Orthorhombic InRuO3 from first principles

InRuO3 was built from YRuO3 (Pnma) by replacing Y by In.

Method
We optimised the atoms and lattice with plane-wave r2SCAN in VASP, keeping the symmetry. For comparison we relaxed it with PBEsol (VASP) and the machine-learned potential SevenNet-0.

Computing times, on virtual CPUs of a shared Intel Xeon server
Method | k-points | One run
r2SCAN (VASP) | 6×5×7 | not given
PBEsol (VASP) | 6×5×7 | not given
r2SCAN+rVV10 (VASP) | 6×5×7 | not given
TM (VASP) | 6×5×7 | not given
HSE06 (VASP) | 3×3×4 | not given
SevenNet-0 | n/a | under 1 s on 1 CPU
PBEsol+DMFT (w2dynamics) | 6×6×4 | 14 min on 8 CPUs
One run is the wall time to compute the 20-atom cell from scratch, at fixed geometry with those k-points, plus any analysis of its bands, orbitals and charges, which differs between methods. DMFT's k-points and times are for primitive cells, which can have fewer atoms, and one run covers its bands and all the iterations of its loop.

r2SCAN tends to overstate a metal's moments. r2SCAN often misses the gap of magnetic compounds like this one. Bulk InRuO3 was computed with parallel spins. At its relaxed geometry under PBEsol, one antiparallel start ends about 20 meV per magnetic atom higher, and no other order was tried.

Properties
Method | Formation energy (eV/atom) | Spin moment per atom (μB) | Volume per atom (Å³) | Bulk modulus (GPa)
r2SCAN | −1.336 | 0.20 | 11.18 | n/a
PBEsol | −1.166 | 0.18 | 11.03 | n/a
SevenNet-0 | −1.106 | n/a | 11.63 | 156

It has no band gap in r2SCAN, and the states at the Fermi level are mainly Ru d. Dynamical mean-field theory (PBEsol+DMFT in w2dynamics; U = 4.8 eV and J = 0.62 eV on Ru d; a static U of 8 eV on O p) describes the paramagnet at 600 K. Such results depend on U and J, and some true Mott insulators stay metals. The paramagnet is a metal whose quasiparticles are damped, so its mass enhancement is rough. It has a mass enhancement of 3.4 and unscreened d moments of up to 0.8 μB.

Stability
At 0 K, SevenNet-0 finds no imaginary vibration in a supercell of 80 atoms.

Structure
The crystal is orthorhombic (Pnma). Its primitive cell in POSCAR format:
InRuO3
1.0
5.4051 0 0
0 7.7552 0
0 0 5.3353
O In Ru
12 4 4
Direct
0.4266 0.25 0.632
0.5734 0.75 0.368
0.0734 0.75 0.132
0.9266 0.25 0.868
0.1874 0.5705 0.688
0.8126 0.4295 0.312
0.3126 0.4295 0.188
0.6874 0.5705 0.812
0.6874 0.9295 0.812
0.3126 0.0705 0.188
0.8126 0.0705 0.312
0.1874 0.9295 0.688
0.057 0.25 0.4863
0.943 0.75 0.5137
0.443 0.75 0.9863
0.557 0.25 0.0137
0 0 0
0.5 0 0.5
0.5 0.5 0.5
0 0.5 0